Relaxed structures: NdLaCo10

Biaxial strain was applied to NdLaCo10 in the (100) plane. Positive strain is tensile. Indices refer to the conventional cell of the ordered crystal (Pmmm). On the hexagonal axes of the simpler crystal in which La and Nd aren't told apart, (100) is of the type {0001}. The atoms and the rest of the lattice relaxed, so that the only stress is the imposed one.

NdLaCo10 (Pmmm), spin-polarized, relaxed in PBE (VASP):
{"group": "Pmmm", "cell": {"a": 3.963, "b": 4.972, "c": 8.691}, "sites": [["Co", "1d", 0.5, 0, 0.5], ["Co", "1f", 0.5, 0.5, 0], ["Co", "2q", 0, 0, 0.3354], ["Co", "2r", 0, 0.5, 0.18], ["Co", "4v", 0.5, 0.2516, 0.2524], ["La", "1a", 0, 0, 0], ["Nd", "1g", 0, 0.5, 0.5]]}

NdLaCo10 (Pmmm), -0.5% biaxial strain in the (100) plane, spin-polarized, relaxed in PBE (VASP):
{"group": "Pmmm", "cell": {"a": 3.991, "b": 4.937, "c": 8.637}, "sites": [["Co", "1d", 0.5, 0, 0.5], ["Co", "1f", 0.5, 0.5, 0], ["Co", "2q", 0, 0, 0.3342], ["Co", "2r", 0, 0.5, 0.1781], ["Co", "4v", 0.5, 0.2516, 0.2523], ["La", "1a", 0, 0, 0], ["Nd", "1g", 0, 0.5, 0.5]]}

NdLaCo10 (Pmmm), -1% biaxial strain in the (100) plane, spin-polarized, relaxed in PBE (VASP):
{"group": "Pmmm", "cell": {"a": 4.009, "b": 4.912, "c": 8.593}, "sites": [["Co", "1d", 0.5, 0, 0.5], ["Co", "1f", 0.5, 0.5, 0], ["Co", "2q", 0, 0, 0.3341], ["Co", "2r", 0, 0.5, 0.1777], ["Co", "4v", 0.5, 0.2517, 0.2523], ["La", "1a", 0, 0, 0], ["Nd", "1g", 0, 0.5, 0.5]]}

NdLaCo10 (Pmmm), -1.5% biaxial strain in the (100) plane, spin-polarized, relaxed in PBE (VASP):
{"group": "Pmmm", "cell": {"a": 4.022, "b": 4.887, "c": 8.55}, "sites": [["Co", "1d", 0.5, 0, 0.5], ["Co", "1f", 0.5, 0.5, 0], ["Co", "2q", 0, 0, 0.3364], ["Co", "2r", 0, 0.5, 0.183], ["Co", "4v", 0.5, 0.2512, 0.2522], ["La", "1a", 0, 0, 0], ["Nd", "1g", 0, 0.5, 0.5]]}
